Relaxed structures: LaAlGe

The outermost plane of Al on both faces of a (110) film of LaAlGe was replaced by Zn, Ga or In. The film has 15 atoms in its cell. They relaxed, at the in-plane lattice that an earlier step gave it.

A (110) film of LaAlGe, about 8 Å thick, relaxed in PBEsol (Quantum ESPRESSO):
15
Lattice="6.0991 0 0 -3.0495 7.3874 0 0 0 19.0993" pbc="T T F"
Ge -0.072 6.166 6.556
La -2.881 7.351 6.559
Al 3.441 1.236 6.656
Ge 1.57 2.409 7.934
Al 1.525 4.911 7.941
La -1.472 3.744 8.054
Al 0 1.249 9.55
Ge 3.05 6.147 9.55
La 0 7.344 9.55
La 1.472 3.744 11.046
Ge 4.529 2.409 11.165
Al -1.525 4.911 11.158
Al 2.658 1.236 12.444
Ge 0.072 6.166 12.543
La 2.881 7.351 12.54

A (110) film of LaAlGe, about 8 Å thick, with Zn for the outermost Al, relaxed in PBEsol (Quantum ESPRESSO):
15
Lattice="6.0991 0 0 -3.0495 7.3874 0 0 0 19.0063" pbc="T T F"
Ge -0.073 6.144 6.481
La -2.854 7.36 6.521
Zn 3.464 1.169 6.82
Ge 1.545 2.431 7.868
Al 1.555 4.917 7.857
La -1.464 3.772 8.028
Al 0 1.273 9.503
Ge 3.05 6.172 9.503
La 0 7.345 9.503
La 1.464 3.772 10.979
Ge 4.554 2.431 11.138
Al -1.555 4.917 11.149
Zn 2.635 1.169 12.186
Ge 0.073 6.144 12.526
La 2.854 7.36 12.485

A (110) film of LaAlGe, about 8 Å thick, with Ga for the outermost Al, relaxed in PBEsol (Quantum ESPRESSO):
15
Lattice="6.0991 0 0 -3.0495 7.3874 0 0 0 19.0063" pbc="T T F"
Ge -0.059 6.176 6.499
La -2.88 7.361 6.522
Ga 3.521 1.234 6.663
Ge 1.569 2.405 7.874
Al 1.508 4.907 7.913
La -1.484 3.736 7.991
Al 0 1.253 9.503
Ge 3.05 6.147 9.503
La 0 7.337 9.503
La 1.484 3.736 11.015
Ge 4.53 2.405 11.132
Al -1.508 4.907 11.093
Ga 2.578 1.234 12.343
Ge 0.059 6.176 12.507
La 2.88 7.361 12.484

A (110) film of LaAlGe, about 8 Å thick, with In for the outermost Al, relaxed in PBEsol (Quantum ESPRESSO):
15
Lattice="6.0991 0 0 -3.0495 7.3874 0 0 0 19.0063" pbc="T T F"
In 3.459 1.322 6.336
Ge -0.121 6.087 6.513
La -2.848 7.314 6.515
Ge 1.548 2.419 7.927
Al 1.51 4.914 7.898
La -1.477 3.754 8.039
Al 0 1.236 9.503
Ge 3.05 6.149 9.503
La 0 7.372 9.503
La 1.477 3.754 10.967
Ge 4.551 2.419 11.079
Al -1.51 4.914 11.108
Ge 0.121 6.087 12.493
La 2.848 7.314 12.491
In 2.64 1.322 12.67
